Relaxed structures: MgCdGe2O4

In MgCdGe2O4, every Mg atom was replaced by Cu or Sn. Each began in the structure of MgCdGe2O4, and the atoms and the lattice relaxed within its symmetry.

MgCdGe2O4 (P4mm), unstable to distortion according to a learned potential, relaxed in rev-vdW-DF2 (VASP):
{"group": "P4mm", "cell": {"a": 3.101, "c": 10.695}, "sites": [["Cd", "1b", 0.5, 0.5, 0.2437], ["Ge", "1a", 0, 0, 0.5301], ["Ge", "1b", 0.5, 0.5, 0.7901], ["Mg", "1a", 0, 0, 0.0018], ["O", "1a", 0, 0, 0.189], ["O", "1a", 0, 0, 0.8132], ["O", "1b", 0.5, 0.5, 0.4585], ["O", "1b", 0.5, 0.5, 0.9735]]}
